Relaxed structures: RbBr

Biaxial strain was applied to RbBr in the (110) plane. Positive strain is tensile. The atoms and the rest of the lattice relaxed, so that the only stress is the imposed one.

RbBr (Fm-3m), relaxed in PBE (VASP):
{"group": "Fm-3m", "cell": {"a": 7.019}, "sites": [["Br", "4b", 0, 0, 0.5], ["Rb", "4a", 0, 0, 0]]}

RbBr (Fm-3m), -1.5% biaxial strain in the (110) plane, relaxed in PBE (VASP):
{"group": "Immm", "cell": {"a": 4.888, "b": 5.023, "c": 6.913}, "sites": [["Br", "2c", 0, 0, 0.5], ["Rb", "2a", 0, 0, 0]]}

RbBr (Fm-3m), -1.5% biaxial strain in the (110) plane, relaxed in PBEsol (Quantum ESPRESSO):
{"group": "Immm", "cell": {"a": 4.747, "b": 4.882, "c": 6.713}, "sites": [["Br", "2c", 0, 0, 0.5], ["Rb", "2a", 0, 0, 0]]}

RbBr (Fm-3m), -1.5% biaxial strain in the (110) plane, relaxed in LDA (CP2K):
{"group": "Immm", "cell": {"a": 4.672, "b": 4.804, "c": 6.608}, "sites": [["Br", "2c", 0, 0, 0.5], ["Rb", "2a", 0, 0, 0]]}

RbBr (Fm-3m), +1.5% biaxial strain in the (110) plane, relaxed in PBE (VASP):
{"group": "Immm", "cell": {"a": 4.905, "b": 5.037, "c": 7.124}, "sites": [["Br", "2c", 0, 0, 0.5], ["Rb", "2a", 0, 0, 0]]}

RbBr (Fm-3m), +1.5% biaxial strain in the (110) plane, relaxed in PBEsol (Quantum ESPRESSO):
{"group": "Immm", "cell": {"a": 4.759, "b": 4.891, "c": 6.917}, "sites": [["Br", "2c", 0, 0, 0.5], ["Rb", "2a", 0, 0, 0]]}

RbBr (Fm-3m), +1.5% biaxial strain in the (110) plane, relaxed in LDA (CP2K):
{"group": "Immm", "cell": {"a": 4.682, "b": 4.815, "c": 6.809}, "sites": [["Br", "2c", 0, 0, 0.5], ["Rb", "2a", 0, 0, 0]]}

RbBr (Fm-3m), +3% biaxial strain in the (110) plane, relaxed in PBE (VASP):
{"group": "Immm", "cell": {"a": 4.851, "b": 5.112, "c": 7.229}, "sites": [["Br", "2c", 0, 0, 0.5], ["Rb", "2a", 0, 0, 0]]}

RbBr (Fm-3m), +3% biaxial strain in the (110) plane, relaxed in PBEsol (Quantum ESPRESSO):
{"group": "Immm", "cell": {"a": 4.701, "b": 4.963, "c": 7.019}, "sites": [["Br", "2c", 0, 0, 0.5], ["Rb", "2a", 0, 0, 0]]}

RbBr (Fm-3m), +3% biaxial strain in the (110) plane, relaxed in LDA (CP2K):
{"group": "Immm", "cell": {"a": 4.625, "b": 4.886, "c": 6.91}, "sites": [["Br", "2c", 0, 0, 0.5], ["Rb", "2a", 0, 0, 0]]}

RbBr (Fm-3m), +3% biaxial strain in the (110) plane, other dimensions held, relaxed in PBE (VASP):
{"group": "Immm", "cell": {"a": 4.963, "b": 5.112, "c": 7.229}, "sites": [["Br", "2c", 0, 0, 0.5], ["Rb", "2a", 0, 0, 0]]}

RbBr (Fm-3m), +3% biaxial strain in the (110) plane, other dimensions held, relaxed in PBEsol (Quantum ESPRESSO):
{"group": "Immm", "cell": {"a": 4.819, "b": 4.963, "c": 7.019}, "sites": [["Br", "2c", 0, 0, 0.5], ["Rb", "2a", 0, 0, 0]]}

RbBr (Fm-3m), +3% biaxial strain in the (110) plane, other dimensions held, relaxed in LDA (CP2K):
{"group": "Immm", "cell": {"a": 4.744, "b": 4.886, "c": 6.91}, "sites": [["Br", "2c", 0, 0, 0.5], ["Rb", "2a", 0, 0, 0]]}
